Relaxed structures: Ba4Nb3O10

One point defect at a time was put into Ba4Nb3O10: O vacancy (site 2 of 4); Ba vacancy (12-fold site). The perfect cell has 34 atoms. Its lattice was held, and the atoms relaxed.

Ba4Nb3O10 (I4/mmm), relaxed in r2SCAN:
{"group": "I4/mmm", "cell": {"a": 4.101, "c": 29.783}, "sites": [["Ba", "4e", 0, 0, 0.2969], ["Ba", "4e", 0, 0, 0.4321], ["Nb", "2a", 0, 0, 0], ["Nb", "4e", 0, 0, 0.1378], ["O", "4c", 0, 0.5, 0], ["O", "4e", 0, 0, 0.0694], ["O", "4e", 0, 0, 0.2067], ["O", "8g", 0, 0.5, 0.1379]]}

Ba4Nb3O10 (I4/mmm), relaxed in PBEsol:
{"group": "I4/mmm", "cell": {"a": 4.074, "c": 29.519}, "sites": [["Ba", "4e", 0, 0, 0.2969], ["Ba", "4e", 0, 0, 0.432], ["Nb", "2a", 0, 0, 0], ["Nb", "4e", 0, 0, 0.1381], ["O", "4c", 0, 0.5, 0], ["O", "4e", 0, 0, 0.0694], ["O", "4e", 0, 0, 0.2073], ["O", "8g", 0, 0.5, 0.1381]]}

A neutral O vacancy (site 2 of 4) in Ba4Nb3O10 (I4/mmm), 34-atom cell, relaxed in r2SCAN:
33
Lattice="-4.1012 4.1012 0 -4.1012 -4.1012 0 2.0506 2.0506 14.8914" pbc="T T T"
Ba -2.051 -2.051 2.03
Ba -2.051 2.051 2.03
O -4.101 0 2.06
O -4.101 -2.058 4.106
O -6.16 0 4.106
Nb -4.101 0 4.108
O -2.043 0 4.106
Nb 0 0 4.139
O -4.101 2.058 4.106
Ba -2.051 -2.051 6.05
Ba -2.051 2.051 6.053
O -4.101 0 6.175
O 0 0 6.188
O -2.051 -2.051 8.729
O -2.051 2.051 8.732
Ba -4.101 0 8.837
Ba 0 0 8.85
Nb -2.051 -2.051 10.779
O -2.051 0 10.783
O -4.101 2.051 10.783
Nb -2.051 2.051 10.787
O 0 2.051 10.783
O -2.05 4.101 10.783
O -2.051 -2.051 12.813
O -2.051 2.051 12.818
Ba -4.101 0 12.864
Ba 0 0 12.865
Nb -2.051 -2.051 14.867
O -2.051 -0.003 14.888
O -4.105 2.051 14.888
Nb -2.051 2.051 14.882
O 0.003 2.051 14.888
O -2.051 4.105 14.888

A neutral O vacancy (site 2 of 4) in Ba4Nb3O10 (I4/mmm), 34-atom cell, relaxed in PBEsol:
33
Lattice="-4.0739 4.0739 0 -4.0739 -4.0739 0 2.037 2.037 14.7595" pbc="T T T"
O -4.074 -2.041 0.001
O -6.115 0 0.001
O -2.033 0 0.001
O -4.074 2.041 0.001
Ba -2.037 -2.037 2.014
O -4.074 0 2.044
Ba -2.037 2.037 2.014
O -4.074 -2.045 4.073
O -6.119 0 4.073
Nb -4.074 0 4.081
O -2.029 0 4.073
Nb 0 0 4.112
O -4.074 2.045 4.073
Ba -2.037 -2.037 5.995
Ba -2.037 2.037 5.997
O -4.074 0 6.138
O 0 0 6.14
O -2.037 -2.037 8.632
O -2.037 2.037 8.633
Ba -4.074 0 8.759
Ba 0 0 8.772
Nb -2.037 -2.037 10.674
O -2.037 0 10.682
O -4.074 2.037 10.682
Nb -2.037 2.037 10.682
O 0 2.037 10.682
O -2.037 4.074 10.682
O -2.037 -2.037 12.706
Ba -4.074 0 12.748
Ba 0 0 12.75
O -2.037 2.037 12.704
Nb -2.037 -2.037 14.733
Nb -2.037 2.037 14.751

A neutral Ba vacancy (12-fold site) in Ba4Nb3O10 (I4/mmm), 34-atom cell, relaxed in r2SCAN:
33
Lattice="-4.1012 4.1012 0 -4.1012 -4.1012 0 2.0506 2.0506 14.8914" pbc="T T T"
O -4.137 -2.051 0.016
O -6.152 -0.036 0.016
O -2.051 0.036 0.016
O -4.065 2.051 0.016
Ba -2.051 -2.051 1.901
Ba -2.051 2.051 1.983
O -4.101 0 2.055
O 0 0 2.057
O -4.101 -2.05 4.094
O -6.152 0 4.094
Nb -4.101 0 4.076
O -2.051 0 4.094
Nb 0 0 4.083
O -4.101 2.05 4.094
Ba -2.051 -2.051 6.063
O -4.101 0 6.111
O 0 0 6.115
Ba -2.051 2.051 6.072
O -2.051 -2.051 8.783
O -2.051 2.051 8.782
Ba -4.101 0 8.887
Ba 0 0 8.978
O -2.088 0 10.777
O -4.101 2.013 10.777
O 0 2.088 10.777
O -2.013 4.101 10.777
Nb -2.051 -2.051 10.863
Nb -2.051 2.051 10.863
O -2.051 -2.051 12.828
O -2.051 2.051 12.827
Ba -4.101 0 12.862
Nb -2.051 -2.051 14.829
Nb -2.051 2.051 14.828

A neutral Ba vacancy (12-fold site) in Ba4Nb3O10 (I4/mmm), 34-atom cell, relaxed in PBEsol:
33
Lattice="-4.0739 4.0739 0 -4.0739 -4.0739 0 2.037 2.037 14.7595" pbc="T T T"
O -4.109 -2.037 0.02
O -6.111 -0.036 0.02
O -2.037 0.036 0.02
O -4.038 2.037 0.02
Ba -2.037 -2.037 1.889
O -4.074 0 2.04
O 0 0 2.042
Ba -2.037 2.037 1.97
O -4.074 -2.037 4.067
O -6.111 0 4.067
Nb -4.074 0 4.053
O -2.037 0 4.067
Nb 0 0 4.06
O -4.074 2.037 4.067
Ba -2.037 -2.037 6.008
Ba -2.037 2.037 6.016
O -4.074 0 6.08
O 0 0 6.087
O -2.037 -2.037 8.68
O -2.037 2.037 8.679
Ba -4.074 0 8.803
Ba 0 0 8.888
Nb -2.037 -2.037 10.75
O -2.074 0 10.67
O -4.074 2 10.67
Nb -2.037 2.037 10.75
O 0 2.074 10.67
O -2 4.074 10.67
O -2.037 -2.037 12.711
Ba -4.074 0 12.745
O -2.037 2.037 12.71
Nb -2.037 -2.037 14.705
Nb -2.037 2.037 14.704
